Orthorhombic NiSbO2 from first principles

The starting structure is a calculated one from the Alexandria database (agm003125633).

How was it computed?
The geometry is from PBEsol (our DFT code, 420 eV cutoff) under symmetry constraints. Single-point runs followed with the hybrid HSE06 (our DFT code) and PBEsol+U (VASP; U = 5.3 eV on Ni d).

Computing times, on virtual CPUs of a shared AMD EPYC server
Method | k-points | One run
PBEsol (our DFT code) | 9×9×8 | 2.2 min on 1 CPU
PBEsol+U (VASP) | 9×9×8 | not given
r2SCAN (VASP) | 9×9×8 | not given
TM (VASP) | 9×9×8 | not given
HSE06 (our DFT code) | 9×9×8 | 96 s on 16 CPUs
PBEsol+DMFT (w2dynamics) | 8×8×8 | not given
One run is the wall time to compute the 8-atom cell from scratch, at fixed geometry with those k-points, plus any analysis of its bands, orbitals and charges, which differs between methods. DMFT's k-points and times are for primitive cells, which can have fewer atoms, and one run covers its bands and all the iterations of its loop.

HSE06 tends to make a metal's bands too wide and its moments too large, so a GGA is often nearer to measurement. The density of states is a broadened average over interpolated bands, and can be 20% or more from the value at the Fermi level itself. Bulk NiSbO2 was computed with parallel spins. At its relaxed geometry under PBEsol, the lower of two antiparallel starts ends within 15 meV per magnetic atom, so the true order is left open.

Where are the atoms?
The crystal is orthorhombic (C2221). Its primitive cell in POSCAR format:
NiSbO2
1.0
2.576 -4.2189 0
2.576 4.2189 0
0 0 4.8959
O Ni Sb
4 2 2
Direct
0.9903 0.313 0.4673
0.0097 0.687 0.9673
0.313 0.9903 0.5327
0.687 0.0097 0.0327
0.981 0.019 0.75
0.019 0.981 0.25
0.3489 0.6511 0.75
0.6511 0.3489 0.25

What is known of its stability?
At 0 K, PBEsol finds no imaginary vibration at the zone centre.

What does the calculation predict?
Formation energy (eV/atom): PBEsol gives −0.827
Spin moment per atom (μB): PBEsol gives 0.26, HSE06 gives 0.25, PBEsol+U gives 0.25
Volume per atom (Å³): PBEsol gives 13.30
Bulk modulus (GPa): PBEsol gives 85
Density of states at E_F (states/eV per atom): PBEsol gives 0.19, HSE06 gives 0.07, PBEsol+U gives 0.07
Shear modulus (GPa): PBEsol gives 35

It has no band gap in PBEsol, and the states at the Fermi level are mainly Ni d. It has none in HSE06 either. Dynamical mean-field theory (PBEsol+DMFT in w2dynamics; U = 8.9 eV and J = 0.93 eV on Ni d; a static U of 8 eV on O p and 2 eV on Sb p) describes the paramagnet at 600 K. Such results depend on U and J, and a gap is typically 0.6 eV off. The paramagnet is an insulator, whose gap is set by a wide band with few states. It has a gap of about 0.9 eV and unscreened d moments of up to 0.9 μB.